Relaxed structures: CaY2Zn2

Films of CaY2Zn2 were cut with (100) or (101) faces. Each has the bulk's composition, and bare surfaces. Indices refer to the conventional cell of the ordered crystal (P4/mbm). The in-plane lattice was held at the bulk's, and all atoms relaxed.

CaY2Zn2 (P4/mbm), relaxed in PBEsol:
{"group": "P4/mbm", "cell": {"a": 8.197, "c": 3.715}, "sites": [["Ca", "2a", 0, 0, 0], ["Y", "4h", 0.1612, 0.6612, 0.5], ["Zn", "4g", 0.1311, 0.3689, 0]]}

The (100) surface of CaY2Zn2 (P4/mbm), 12.3 Å film, relaxed in r2SCAN:
15
Lattice="8.2631 0 0 0 3.8187 0 0 0 23.8394" pbc="T T F"
Zn 1.205 0 6.939
Y 7.297 1.909 6.908
Ca 4.182 0 7.232
Zn 7.312 0 9.075
Y 1.673 1.909 9.205
Y 5.285 1.909 10.308
Zn 3.042 0 11.105
Ca 0 0 11.92
Zn 5.221 0 12.734
Y 2.978 1.909 13.532
Y 6.59 1.909 14.634
Zn 0.951 0 14.764
Ca 4.081 0 16.608
Zn 7.058 0 16.9
Y 0.966 1.909 16.931

The (100) surface of CaY2Zn2 (P4/mbm), 12.3 Å film, relaxed in PBEsol:
15
Lattice="8.1965 0 0 0 3.7149 0 0 0 23.8394" pbc="T T F"
Zn 1.261 0 6.904
Y 7.265 1.857 6.906
Ca 4.2 0 7.346
Zn 7.248 0 9.084
Y 1.654 1.857 9.195
Y 5.237 1.857 10.33
Zn 3.019 0 11.081
Ca 0 0 11.92
Zn 5.177 0 12.759
Y 2.96 1.857 13.51
Y 6.542 1.857 14.645
Zn 0.949 0 14.755
Ca 3.996 0 16.493
Zn 6.936 0 16.936
Y 0.932 1.857 16.933

The (101) surface of CaY2Zn2 (P4/mbm), 11.8 Å film, relaxed in r2SCAN:
35
Lattice="8.2631 0 0 0 9.1025 0 0 0 24.2414" pbc="T T F"
Ca 0.174 7.794 6.694
Y 6.965 2.026 6.767
Zn 3.216 6.62 6.863
Zn 5.215 8.452 7.465
Y 1.346 4.417 7.742
Y 5.591 5.508 8.246
Zn 1.024 1.359 8.292
Ca 4.022 2.23 8.453
Zn 7.237 3.227 9.303
Y 2.727 8.037 9.315
Y 6.901 0.168 9.743
Zn 3.103 5.066 9.964
Ca 0.003 6.06 10.458
Zn 5.187 6.953 10.849
Y 1.46 2.684 10.96
Y 5.426 3.939 11.542
Zn 1.01 8.828 11.776
Ca 4.132 0.674 12.121
Zn 7.253 1.623 12.466
Y 2.837 6.512 12.699
Y 6.803 7.767 13.282
Zn 3.076 3.497 13.393
Ca 8.26 4.391 13.783
Zn 5.16 5.384 14.277
Y 1.362 1.18 14.498
Y 5.536 2.413 14.927
Zn 1.026 7.223 14.939
Ca 4.241 8.22 15.789
Zn 7.239 9.092 15.95
Y 2.672 4.942 15.995
Y 6.917 6.033 16.5
Zn 3.048 1.999 16.777
Zn 5.047 3.83 17.379
Ca 8.089 2.657 17.548
Y 1.298 8.424 17.475

The (101) surface of CaY2Zn2 (P4/mbm), 11.8 Å film, relaxed in PBEsol:
35
Lattice="8.1965 0 0 0 8.999 0 0 0 24.2414" pbc="T T F"
Y 6.88 1.847 6.913
Ca 0.283 7.632 6.857
Zn 3.204 6.312 7.29
Zn 5.16 8.231 7.68
Y 1.21 4.208 7.817
Y 5.74 5.309 8.257
Zn 1.027 1.294 8.419
Ca 3.992 2.208 8.542
Zn 7.191 3.065 9.478
Y 2.684 8.045 9.457
Y 6.871 0.118 9.833
Zn 3.131 5.061 9.842
Ca 0.06 5.965 10.494
Zn 5.127 6.864 10.71
Y 1.533 2.669 11.038
Y 5.344 3.923 11.573
Zn 0.991 8.699 11.854
Ca 4.098 0.666 12.121
Zn 7.205 1.632 12.388
Y 2.853 6.408 12.669
Y 6.663 7.662 13.203
Zn 3.069 3.468 13.532
Ca 8.137 4.367 13.748
Y 1.326 1.215 14.408
Zn 5.065 5.27 14.399
Y 5.512 2.287 14.784
Zn 1.005 7.266 14.763
Ca 4.205 8.124 15.7
Zn 7.169 0.038 15.823
Y 2.456 5.023 15.984
Y 6.986 6.124 16.425
Zn 3.036 2.1 16.562
Zn 4.993 4.019 16.951
Y 1.316 8.485 17.328
Ca 7.913 2.699 17.384
